Trigonal LiLaH2 from first principles

The starting structure is that of LaI (P6_3/mmc), with I replaced by H and half of the La replaced by Li in one ordered arrangement.

The geometry is from PBEsol (420 eV cutoff) under symmetry constraints. Values from the machine-learned potential PET-OMat-S and r2SCAN follow a separate relaxation.

Computing times, on virtual CPUs of a shared Intel Xeon (Granite Rapids) server
Method | k-points | One run
PBEsol | 13×13×6 | 17 s on 1 CPU
r2SCAN | 13×13×6 | 12 s on 1 CPU
PET-OMat-S | n/a | under 1 s on 1 CPU
One run is the wall time to compute the 4-atom cell from scratch, at fixed geometry with those k-points, plus any analysis of its bands, orbitals and charges, which differs between methods.

A machine-learned potential finds that this structure, once disturbed, distorts and gains at least 198 meV per atom. The density of states is a broadened average over interpolated bands, and can be 20% or more from the value at the Fermi level itself. The Fermi velocity is from interpolated bands, which at times puts it 10 to 20% too low.

The crystal is trigonal (P-3m1). Its primitive cell in extended XYZ format, in Å:
4
Lattice="3.2878 0 0 -1.6439 2.8473 0 0 0 6.1645" pbc="T T T"
H 1.644 0.949 4.441
H 0 1.898 1.723
Li 0 0 3.082
La 0 0 0

Method | Formation energy (eV/atom) | Volume per atom (Å³) | Density of states at E_F (states/eV per atom) | Mean Fermi velocity (10⁵ m/s)
PBEsol | −0.215 | 14.43 | 0.40 | 2.9
PET-OMat-S | −0.179 | 14.68 | n/a | n/a
r2SCAN | −0.223 | 15.01 | 0.29 | 3.2

It has no band gap in PBEsol, and the states at the Fermi level are mainly La d. With 17×17×8 k-points in place of 13×13×6, PBEsol gives a mean Fermi velocity of 3.2 × 10⁵ m/s.

At 0 K, PET-OMat-S finds it unstable, with imaginary vibration at the zone centre (down to 126i cm⁻¹).